Relaxed structures: NaCl

Biaxial strain was applied to NaCl in the (001) plane. Positive strain is tensile. The atoms and the rest of the lattice relaxed, so that the only stress is the imposed one.

NaCl (Fm-3m), relaxed in optB88-vdW (VASP):
{"group": "Fm-3m", "cell": {"a": 5.593}, "sites": [["Cl", "4b", 0, 0, 0.5], ["Na", "4a", 0, 0, 0]]}

NaCl (Fm-3m), relaxed in r2SCAN (GPAW):
{"group": "Fm-3m", "cell": {"a": 5.6}, "sites": [["Cl", "4b", 0, 0, 0.5], ["Na", "4a", 0, 0, 0]]}

NaCl (Fm-3m), relaxed in LDA (SIESTA):
{"group": "Fm-3m", "cell": {"a": 5.485}, "sites": [["Cl", "4b", 0, 0, 0.5], ["Na", "4a", 0, 0, 0]]}

NaCl (Fm-3m), -1.5% biaxial strain in the (001) plane, relaxed in PBEsol (GPAW):
{"group": "I4/mmm", "cell": {"a": 3.893, "c": 5.624}, "sites": [["Cl", "2b", 0, 0, 0.5], ["Na", "2a", 0, 0, 0]]}

NaCl (Fm-3m), -1.5% biaxial strain in the (001) plane, relaxed in optB88-vdW (VASP):
{"group": "I4/mmm", "cell": {"a": 3.896, "c": 5.624}, "sites": [["Cl", "2b", 0, 0, 0.5], ["Na", "2a", 0, 0, 0]]}

NaCl (Fm-3m), -1.5% biaxial strain in the (001) plane, relaxed in r2SCAN (GPAW):
{"group": "I4/mmm", "cell": {"a": 3.9, "c": 5.631}, "sites": [["Cl", "2b", 0, 0, 0.5], ["Na", "2a", 0, 0, 0]]}

NaCl (Fm-3m), -1.5% biaxial strain in the (001) plane, relaxed in LDA (SIESTA):
{"group": "I4/mmm", "cell": {"a": 3.821, "c": 5.512}, "sites": [["Cl", "2b", 0, 0, 0.5], ["Na", "2a", 0, 0, 0]]}

NaCl (Fm-3m), -0.75% biaxial strain in the (001) plane, relaxed in PBEsol (GPAW):
{"group": "I4/mmm", "cell": {"a": 3.922, "c": 5.606}, "sites": [["Cl", "2b", 0, 0, 0.5], ["Na", "2a", 0, 0, 0]]}

NaCl (Fm-3m), -0.75% biaxial strain in the (001) plane, relaxed in optB88-vdW (VASP):
{"group": "I4/mmm", "cell": {"a": 3.925, "c": 5.608}, "sites": [["Cl", "2b", 0, 0, 0.5], ["Na", "2a", 0, 0, 0]]}

NaCl (Fm-3m), -0.75% biaxial strain in the (001) plane, relaxed in r2SCAN (GPAW):
{"group": "I4/mmm", "cell": {"a": 3.93, "c": 5.615}, "sites": [["Cl", "2b", 0, 0, 0.5], ["Na", "2a", 0, 0, 0]]}

NaCl (Fm-3m), -0.75% biaxial strain in the (001) plane, relaxed in LDA (SIESTA):
{"group": "I4/mmm", "cell": {"a": 3.85, "c": 5.499}, "sites": [["Cl", "2b", 0, 0, 0.5], ["Na", "2a", 0, 0, 0]]}

NaCl (Fm-3m), +0.75% biaxial strain in the (001) plane, relaxed in PBEsol (GPAW):
{"group": "I4/mmm", "cell": {"a": 3.981, "c": 5.572}, "sites": [["Cl", "2b", 0, 0, 0.5], ["Na", "2a", 0, 0, 0]]}

NaCl (Fm-3m), +0.75% biaxial strain in the (001) plane, relaxed in optB88-vdW (VASP):
{"group": "I4/mmm", "cell": {"a": 3.985, "c": 5.579}, "sites": [["Cl", "2b", 0, 0, 0.5], ["Na", "2a", 0, 0, 0]]}

NaCl (Fm-3m), +0.75% biaxial strain in the (001) plane, relaxed in r2SCAN (GPAW):
{"group": "I4/mmm", "cell": {"a": 3.989, "c": 5.584}, "sites": [["Cl", "2b", 0, 0, 0.5], ["Na", "2a", 0, 0, 0]]}

NaCl (Fm-3m), +0.75% biaxial strain in the (001) plane, relaxed in LDA (SIESTA):
{"group": "I4/mmm", "cell": {"a": 3.908, "c": 5.472}, "sites": [["Cl", "2b", 0, 0, 0.5], ["Na", "2a", 0, 0, 0]]}

NaCl (Fm-3m), +1.5% biaxial strain in the (001) plane, relaxed in PBEsol (GPAW):
{"group": "I4/mmm", "cell": {"a": 4.011, "c": 5.556}, "sites": [["Cl", "2b", 0, 0, 0.5], ["Na", "2a", 0, 0, 0]]}

NaCl (Fm-3m), +1.5% biaxial strain in the (001) plane, relaxed in optB88-vdW (VASP):
{"group": "I4/mmm", "cell": {"a": 4.014, "c": 5.564}, "sites": [["Cl", "2b", 0, 0, 0.5], ["Na", "2a", 0, 0, 0]]}

NaCl (Fm-3m), +1.5% biaxial strain in the (001) plane, relaxed in r2SCAN (GPAW):
{"group": "I4/mmm", "cell": {"a": 4.019, "c": 5.569}, "sites": [["Cl", "2b", 0, 0, 0.5], ["Na", "2a", 0, 0, 0]]}

NaCl (Fm-3m), +1.5% biaxial strain in the (001) plane, relaxed in LDA (SIESTA):
{"group": "I4/mmm", "cell": {"a": 3.937, "c": 5.458}, "sites": [["Cl", "2b", 0, 0, 0.5], ["Na", "2a", 0, 0, 0]]}

NaCl (Fm-3m), +1.5% biaxial strain in the (001) plane, other dimensions held, relaxed in PBEsol (GPAW):
{"group": "I4/mmm", "cell": {"a": 4.011, "c": 5.589}, "sites": [["Cl", "2b", 0, 0, 0.5], ["Na", "2a", 0, 0, 0]]}

NaCl (Fm-3m), +1.5% biaxial strain in the (001) plane, other dimensions held, relaxed in optB88-vdW (VASP):
{"group": "I4/mmm", "cell": {"a": 4.014, "c": 5.593}, "sites": [["Cl", "2b", 0, 0, 0.5], ["Na", "2a", 0, 0, 0]]}

NaCl (Fm-3m), +1.5% biaxial strain in the (001) plane, other dimensions held, relaxed in r2SCAN (GPAW):
{"group": "I4/mmm", "cell": {"a": 4.019, "c": 5.6}, "sites": [["Cl", "2b", 0, 0, 0.5], ["Na", "2a", 0, 0, 0]]}

NaCl (Fm-3m), +1.5% biaxial strain in the (001) plane, other dimensions held, relaxed in LDA (SIESTA):
{"group": "I4/mmm", "cell": {"a": 3.937, "c": 5.485}, "sites": [["Cl", "2b", 0, 0, 0.5], ["Na", "2a", 0, 0, 0]]}
